Crystal record: CeU3B3C5 (Pmm2)

CeU3B3C5 was derived from U4B3C5 (Pmm2) by replacing 25% of the U by Ce in an ordered pattern.

Method
The geometry is from r2SCAN (our DFT code, 500 eV cutoff) under symmetry constraints. Single-point runs followed with the hybrid HSE06 (our DFT code). Values from PBEsol (our DFT code) follow a separate relaxation.

Computing times, on virtual CPUs of a shared Intel Xeon server
Method | k-points | One run
r2SCAN (our DFT code) | 9×8×3 | 1.9 min on 4 CPUs
r2SCAN (VASP) | 9×8×3 | not given
PBEsol (our DFT code) | 9×8×3 | 2.8 min on 1 CPU
MS-B86bl (VASP) | 9×8×3 | not given
HSE06 (our DFT code) | 9×8×3 | 3.4 min on 16 CPUs
One run is the wall time to compute the 12-atom cell from scratch, at fixed geometry with those k-points, plus any analysis of its bands, orbitals and charges, which differs between methods.

The formation energy's elemental references include diamond-cubic C. Spin-orbit coupling is left out of the properties listed below, though it is strong in a 5f shell. Spin-orbit coupling splits 5f bands by about 1 eV, so the gaps, masses and densities of states of a method without it are rough. HSE06 tends to make a metal's bands too wide and its moments too large, so a GGA is often nearer to measurement. The density of states is a broadened average over interpolated bands, and can be 20% or more from the value at the Fermi level itself.

Structure
The crystal is orthorhombic, Pmm2 (No. 25), with a = 3.280 Å, b = 3.679 Å, c = 11.880 Å. Its sites are B 1b (0, 1/2, 0.9618), 1d (1/2, 1/2, 0.0336), 1c (1/2, 0, 0.5330); C 1a (0, 0, 0.3451), 1b (0, 1/2, 0.8299), 1d (1/2, 1/2, 0.1689), 1c (1/2, 0, 0.6638), 1a (0, 0, 0.4684); Ce 1a (0, 0, 0.1395); U 1b (0, 1/2, 0.6345), 1d (1/2, 1/2, 0.3624), 1c (1/2, 0, 0.8591).

Stability
At 0 K, the machine-learned potential SevenNet-0 finds no imaginary vibration in a supercell of 48 atoms.

Properties
Formation energy (eV/atom): r2SCAN gives −0.441, PBEsol gives −0.352
Volume per atom (Å³): r2SCAN gives 11.95, PBEsol gives 11.60
Density of states within 0.4 eV of E_F (states/eV per atom): r2SCAN gives 0.97, HSE06 gives 0.50, PBEsol gives 0.98

It has no band gap in r2SCAN, and the states at the Fermi level are mainly U f. It has none in HSE06 either.